Relaxed structures: Co2Pt2Ni3

Films of Co2Pt2Ni3 with (100) faces were cut to different thicknesses. Each has the bulk's composition, and bare surfaces. Indices refer to the conventional cell of the ordered crystal (C2/m). The in-plane lattice was held at the bulk's, and all atoms relaxed.

The (100) surface of Co2Pt2Ni3 (C2/m), 4.0 Å film, spin-polarized, relaxed in PBEsol:
7
Lattice="3.5931 0 0 0 5.7724 0 0 0 16.3894" pbc="T T F"
Ni 0 4.476 6.724
Co 1.797 2.971 7.229
Pt 0 1.134 7.431
Ni 1.797 5.162 8.195
Pt 0 3.418 8.959
Co 1.797 1.582 9.161
Ni 0 0.077 9.666

The (100) surface of Co2Pt2Ni3 (C2/m), 4.0 Å film, spin-polarized, relaxed in r2SCAN:
7
Lattice="3.654 0 0 0 5.832 0 0 0 16.3894" pbc="T T F"
Ni 0 4.528 6.735
Co 1.827 2.996 7.208
Pt 0 1.14 7.432
Ni 1.827 5.216 8.195
Pt 0 3.459 8.957
Co 1.827 1.604 9.181
Ni 0 0.071 9.654

The (100) surface of Co2Pt2Ni3 (C2/m), 8.0 Å film, spin-polarized, relaxed in PBEsol:
14
Lattice="3.5931 0 0 0 5.7724 0 0 0 20.396" pbc="T T F"
Ni 0 4.531 6.656
Co 1.797 2.938 7.148
Pt 0 1.106 7.517
Ni 1.797 5.167 8.214
Pt 0 3.428 8.838
Co 1.797 1.651 9.308
Ni 0 5.755 9.842
Ni 1.797 3.96 10.554
Co 0 2.291 11.088
Pt 1.797 0.514 11.558
Ni 0 4.548 12.182
Pt 1.797 2.837 12.879
Co 0 1.004 13.248
Ni 1.797 5.184 13.74

The (100) surface of Co2Pt2Ni3 (C2/m), 8.0 Å film, spin-polarized, relaxed in r2SCAN:
14
Lattice="3.654 0 0 0 5.832 0 0 0 20.396" pbc="T T F"
Ni 0 4.626 6.664
Co 1.827 2.978 7.117
Pt 0 1.147 7.523
Ni 1.827 5.256 8.22
Pt 0 3.511 8.842
Co 1.827 1.678 9.306
Ni 0 0.014 9.833
Ni 1.827 3.969 10.563
Co 0 2.306 11.09
Pt 1.827 0.473 11.554
Ni 0 4.559 12.176
Pt 1.827 2.836 12.873
Co 0 1.005 13.279
Ni 1.827 5.189 13.732

The (100) surface of Co2Pt2Ni3 (C2/m), 12.0 Å film, spin-polarized, relaxed in PBEsol:
21
Lattice="3.5931 0 0 0 5.7724 0 0 0 24.4026" pbc="T T F"
Ni 0 4.547 6.643
Co 1.797 2.946 7.147
Pt 0 1.113 7.525
Ni 1.797 5.178 8.209
Pt 0 3.443 8.827
Co 1.797 1.66 9.325
Ni 0 5.76 9.867
Ni 1.797 3.974 10.534
Co 0 2.253 11.027
Pt 1.797 0.491 11.592
Ni 0 4.553 12.201
Pt 1.797 2.841 12.81
Co 0 1.08 13.375
Ni 1.797 5.131 13.869
Ni 0 3.345 14.536
Co 1.797 1.673 15.078
Pt 0 5.662 15.575
Ni 1.797 3.927 16.194
Pt 0 2.219 16.877
Co 1.797 0.386 17.255
Ni 0 4.558 17.76

The (100) surface of Co2Pt2Ni3 (C2/m), 12.0 Å film, spin-polarized, relaxed in r2SCAN:
21
Lattice="3.654 0 0 0 5.832 0 0 0 24.4026" pbc="T T F"
Ni 0 4.659 6.663
Co 1.827 2.991 7.124
Pt 0 1.165 7.552
Ni 1.827 5.285 8.212
Pt 0 3.543 8.832
Co 1.827 1.717 9.356
Ni 0 0.026 9.874
Ni 1.827 4.033 10.534
Co 0 2.282 11.034
Pt 1.827 0.482 11.598
Ni 0 4.6 12.201
Pt 1.827 2.885 12.804
Co 0 1.085 13.368
Ni 1.827 5.166 13.869
Ni 0 3.341 14.528
Co 1.827 1.65 15.047
Pt 0 5.656 15.57
Ni 1.827 3.914 16.191
Pt 0 2.202 16.851
Co 1.827 0.376 17.279
Ni 0 4.54 17.74
